Crystal record: Ir4MgZnHf2 (I4/mmm)

Ir4MgZnHf2 was built from Ir2ZnAl (Fm-3m) by rearranging the Al and Zn atoms into a pattern of space group P4/mmm, then replacing 50% of the Zn by Mg in an ordered pattern, then replacing Al by Hf.

How was it computed?
VASP relaxed the cell in r2SCAN, with PBE PAW potentials (Mg, Zn, Hf_pv, Ir), a 450 eV cutoff, Gaussian smearing of 0.1 eV. A copy was also relaxed with PBEsol (VASP), the machine-learned potential PET-MAD-S 1.6 and MS1 (VASP).

Computing times, on virtual CPUs of a shared Intel Xeon server
Method | k-points | One run
r2SCAN (VASP) | 9×9×9 | not given
r2SCAN (GPAW) | 9×9×9 | 7.5 min on 8 CPUs
PBEsol (VASP) | 9×9×9 | not given
SCAN (VASP) | 9×9×9 | not given
MS1 (VASP) | 9×9×9 | not given
HSE06 (VASP) | 8×8×8 | not given
PET-MAD-S 1.6 | n/a | under 1 s on 1 CPU
One run is the wall time to compute the 8-atom cell from scratch, at fixed geometry with those k-points, plus any analysis of its bands, orbitals and charges, which differs between methods. HSE06 (VASP) takes its exact exchange from every second k-point along each axis.

MS1 is a meta-GGA “made simple”, with one fitted parameter. The density of states is a broadened average over interpolated bands, and can be 20% or more from the value at the Fermi level itself.

Where are the atoms?
The crystal is tetragonal (I4/mmm). Its primitive cell in POSCAR format:
Ir4MgZnHf2
1.0
3.0547 3.0547 3.3468
-3.0547 3.0547 3.3468
3.0547 -3.0547 3.3468
Hf Mg Zn Ir
2 1 1 4
Direct
0 0 0
0 0.5 0.5
0.5 0 0.5
0.5 0.5 0
0.5 0 0
0.5 0.5 0.5
0 0.5 0
0 0 0.5

What is known of its stability?
At 0 K, PET-MAD-S 1.6 finds no imaginary vibration in a supercell of 64 atoms.

What does the calculation predict?
Property | r2SCAN | PBEsol | PET-MAD-S 1.6 | MS1
Formation energy (eV/atom) | −0.855 | −0.739 | −0.785 | −0.730
Volume per atom (Å³) | 15.62 | 15.41 | 15.68 | 15.36
Bulk modulus (GPa) | n/a | n/a | 192 | n/a
Density of states at E_F (states/eV per atom) | 0.15 | 0.18 | n/a | 0.17

It has no band gap in r2SCAN. It has none in HSE06 either.